Relaxed structures: IrO2

Films of IrO2 with (001) faces were cut to different thicknesses. Each has the bulk's composition, and bare surfaces. The in-plane lattice was held at the bulk's, and all atoms relaxed.

The (001) surface of IrO2 (Pa-3), 4.9 Å film, relaxed in PBEsol:
12
Lattice="4.8626 0 0 0 4.8626 0 0 0 16.8966" pbc="T T F"
O 4.003 1.602 6.512
O 3.291 4.033 6.512
Ir 4.752 0.047 7.28
Ir 2.542 2.478 7.28
O 1.709 0.783 7.853
O 0.722 3.214 7.853
O 4.14 0.783 9.044
O 3.154 3.214 9.044
Ir 2.32 0.047 9.616
Ir 0.111 2.478 9.616
O 1.572 1.602 10.385
O 0.859 4.033 10.385

The (001) surface of IrO2 (Pa-3), 7.3 Å film, relaxed in PBEsol:
18
Lattice="4.8626 0 0 0 4.8626 0 0 0 19.3279" pbc="T T F"
O 3.981 1.492 6.497
O 3.313 3.924 6.497
Ir 2.522 2.381 7.257
Ir 4.772 4.812 7.257
O 1.692 0.697 7.923
O 0.739 3.128 7.923
O 4.162 0.707 8.986
O 3.132 3.138 8.986
Ir 2.431 0 9.664
Ir 0 2.431 9.664
O 1.731 1.724 10.342
O 0.7 4.156 10.342
O 4.123 1.735 11.405
O 3.171 4.166 11.405
Ir 0.091 0.05 12.071
Ir 2.341 2.482 12.071
O 1.55 0.939 12.831
O 0.882 3.37 12.831

The (001) surface of IrO2 (Pa-3), 9.7 Å film, relaxed in PBEsol:
24
Lattice="4.8626 0 0 0 4.8626 0 0 0 21.7591" pbc="T T F"
O 3.979 1.547 6.497
O 3.315 3.978 6.497
Ir 4.773 0.007 7.257
Ir 2.521 2.438 7.257
O 1.69 0.758 7.932
O 0.741 3.19 7.932
O 4.162 0.753 8.987
O 3.132 3.185 8.987
Ir 2.419 0.047 9.65
Ir 0.012 2.478 9.65
O 1.702 1.75 10.387
O 0.729 4.182 10.387
O 4.133 1.75 11.372
O 3.161 4.182 11.372
Ir 4.85 0.047 12.109
Ir 2.443 2.478 12.109
O 1.73 0.753 12.772
O 0.701 3.185 12.772
O 4.122 0.758 13.827
O 3.172 3.19 13.827
Ir 2.342 0.007 14.502
Ir 0.09 2.438 14.502
O 1.547 1.547 15.262
O 0.884 3.978 15.262

The (001) surface of IrO2 (Pa-3), 12.2 Å film, relaxed in PBEsol:
30
Lattice="4.8626 0 0 0 4.8626 0 0 0 24.1904" pbc="T T F"
O 3.978 1.495 6.497
O 3.316 3.926 6.497
Ir 2.52 2.386 7.257
Ir 4.773 4.818 7.257
O 1.688 0.708 7.934
O 0.743 3.14 7.934
O 4.161 0.702 8.988
O 3.133 3.134 8.988
Ir 0.013 2.426 9.652
Ir 2.419 4.857 9.652
O 1.702 1.698 10.394
O 0.729 4.129 10.394
O 4.133 1.704 11.371
O 3.161 4.135 11.371
Ir 0 0 12.095
Ir 2.431 2.431 12.095
O 1.701 0.727 12.819
O 0.73 3.159 12.819
O 4.133 0.733 13.797
O 3.161 3.165 13.797
Ir 2.444 0.005 14.539
Ir 4.85 2.436 14.539
O 1.73 1.729 15.203
O 0.701 4.16 15.203
O 4.12 1.723 16.256
O 3.174 4.154 16.256
Ir 0.089 0.045 16.934
Ir 2.342 2.476 16.934
O 1.547 0.937 17.694
O 0.884 3.368 17.694
